WTaSe4 (Cmm2)

WTaSe4 was derived from WMoSe4 (Cmm2) by replacing Mo by Ta.

How was it computed?
We optimised the atoms and lattice with plane-wave r2SCAN+rVV10 in VASP, keeping the symmetry. We then ran the hybrid HSE06 (VASP) and RPA@r2SCAN (VASP) on the result. For comparison we relaxed it with rev-vdW-DF2 (VASP).

Computing times, on virtual CPUs of a shared AMD EPYC server
Method | k-points | One run
r2SCAN+rVV10 (VASP) | 11×7×11 | 4.6 min on 2 CPUs
rev-vdW-DF2 (VASP) | 11×7×11 | 2 min on 2 CPUs
rSCAN (VASP) | 11×7×11 | 7.7 min on 1 CPU
MN12-L (VASP) | 11×7×11 | 16 min on 4 CPUs
HSE06 (VASP) | 10×6×10 | 39 min on 16 CPUs
RPA@r2SCAN (VASP) | n/a | 80 min on 16 CPUs
One run is the wall time to compute the 6-atom cell from scratch, at fixed geometry with those k-points, plus any analysis of its bands, orbitals and charges, which differs between methods. HSE06 (VASP) takes its exact exchange from every second k-point along each axis. The RPA's time for a cell covers about twenty starts of its program, on the primitive cell and several k-meshes, which count as one run.

The RPA's numerical error is about 5 meV per atom in a crystal with a clear gap and 15 in one without, or at times three times that, so it doesn't resolve smaller differences. HSE06 tends to make a metal's bands too wide and its moments too large, so a GGA is often nearer to measurement. The density of states is a broadened average over interpolated bands, and can be 20% or more from the value at the Fermi level itself.

Where are the atoms?
The crystal is orthorhombic (Cmm2). Its primitive cell in POSCAR format:
WTaSe4
1.0
3.3959 0 0
0 0 5.8546
1.698 -6.5491 0
Se Ta W
4 1 1
Direct
0.129 0.33 0.7421
0.871 0.33 0.2579
0.3757 0.8353 0.2485
0.6243 0.8353 0.7515
0.5 0.4896 0
0 0.0067 0

What does the calculation predict?
Property | Method and value
Formation energy (eV/atom) | r2SCAN+rVV10 gives −0.747, rev-vdW-DF2 gives −0.665, RPA@r2SCAN gives −0.745
Volume per atom (Å³) | r2SCAN+rVV10 gives 21.70, rev-vdW-DF2 gives 21.46
Density of states at E_F (states/eV per atom) | r2SCAN+rVV10 gives 0.44, HSE06 gives 0.31, rev-vdW-DF2 gives 0.52

It has no band gap in r2SCAN+rVV10, and the states at the Fermi level are mainly W d, Ta d and Se p. It has none in HSE06 either.